Monoclinic Ba2LiMgAu4Zn4 from first principles

This crystal was derived from BaMgAu2Zn2 (P-3m1) by replacing 50% of the Mg by In in an ordered pattern, then replacing In by Li.

The DFT code relaxed the cell in r2SCAN, with the DFT code's soft PAW datasets, plane waves to 500 eV, Gaussian smearing of 0.1 eV. A copy was also relaxed with the hybrid HSE06 and PBEsol.

Computing times, on virtual CPUs of a shared AMD EPYC server
Method | k-points | One run
r2SCAN | 7×5×7 | 3.1 min on 2 CPUs
PBEsol | 7×5×7 | 2 min on 1 CPU
r2SCAN+rVV10 | 7×5×7 | 85 s on 2 CPUs
HISS | 7×5×7 | 1.8 min on 12 CPUs
HSE06 | 7×5×7 | 2 min on 12 CPUs
One run is the wall time to compute the 12-atom cell from scratch, at fixed geometry with those k-points, plus any analysis of its bands, orbitals and charges, which differs between methods.

HSE06 tends to make a metal's bands too wide and its moments too large, so a GGA is often nearer to measurement. The density of states is a broadened average over interpolated bands, and can be 20% or more from the value at the Fermi level itself. The k-mesh alone can make changes of about 3% in the density of states, so its trend here is hardly resolved.

The crystal is monoclinic (C2/m). Its primitive cell in POSCAR format:
Ba2LiMgAu4Zn4
1.0
-4.5153 0 0
0 7.8575 0.0141
2.2576 -3.941 -7.5274
Li Mg Zn Ba Au
1 1 4 2 4
Direct
0.75 0.75 0.5
0.25 0.25 0.5
0.6637 0.9947 0.3273
0.1667 0.5049 0.3333
0.3333 0.9951 0.6667
0.8363 0.5053 0.6727
0.9984 0.0008 0.9968
0.5016 0.4992 0.0032
0.8427 0.1773 0.6855
0.3446 0.6758 0.6892
0.1554 0.8242 0.3108
0.6573 0.3227 0.3145

Property | r2SCAN | HSE06 | PBEsol
Formation energy (eV/atom) | −0.546 | −0.501 | −0.492
Volume per atom (Å³) | 22.23 | 22.76 | 21.58
Bulk modulus (GPa) | n/a | n/a | 60
Density of states within 0.4 eV of E_F (states/eV per atom) | 0.43 | 0.38 | 0.44
Shear modulus (GPa) | n/a | n/a | 21

It has no band gap in r2SCAN. It has none in HISS or HSE06 either.

At 0 K, r2SCAN finds no imaginary vibration at the zone centre.